Crystal record: MnFePd3Pt3 (Amm2)

This crystal was modelled from MnFePd3Ni3 (Amm2; itself made from Ni3Fe by substitution) by replacing Ni by Pt.

PBEsol: plane-wave DFT (Quantum ESPRESSO), gave the structure
PET-OMat-S: machine-learned potential, relaxed for itself
r2SCAN: meta-GGA DFT (VASP), at the PBEsol geometry
LDA: all-electron DFT (FLEUR), at the PBEsol geometry

Computing times, on virtual CPUs of a shared server
Method | k-points | One run
PBEsol (Quantum ESPRESSO) | 10×7×7 | 3.5 min on 16 CPUs
LDA (FLEUR) | 10×7×7 | not given
r2SCAN (VASP) | 10×7×7 | not given
PET-OMat-S | n/a | under 1 s on 1 CPU
One run is the wall time to compute the 8-atom cell from scratch, at fixed geometry with those k-points, plus any analysis of its bands, orbitals and charges, which differs between methods.

The density of states is a broadened average over interpolated bands, and can be 20% or more from the value at the Fermi level itself. The formation energy's elemental references include antiferromagnetic fcc Mn. The spins were started parallel, and another order may lie lower.

The crystal is orthorhombic (Amm2). Its primitive cell in extended XYZ format, in Å:
8
Lattice="-3.8558 0 0 0 -3.846 3.8509 0 3.846 3.8509" pbc="T T T"
Mn 0 0 7.698
Fe 0 0 3.863
Pt -1.928 0 5.765
Pt -1.928 1.903 3.849
Pt -1.928 -1.903 3.849
Pd 0 1.922 1.926
Pd -1.928 0 1.932
Pd 0 -1.922 1.926

Property | Method and value
Formation energy (eV/atom) | PBEsol gives −0.217, PET-OMat-S gives −0.243
Spin moment per atom (μB) | PBEsol gives 1.09, r2SCAN gives 1.17, LDA gives 1.06
Volume per atom (Å³) | PBEsol gives 14.28, PET-OMat-S gives 14.93
Bulk modulus (GPa) | PET-OMat-S gives 173
Density of states at E_F (states/eV per atom) | PBEsol gives 0.75, r2SCAN gives 0.62, LDA gives 0.84

It has no band gap in PBEsol, and the states at the Fermi level are mainly Pt d and Pd d.

At 0 K, PET-OMat-S finds no imaginary vibration in a supercell of 64 atoms.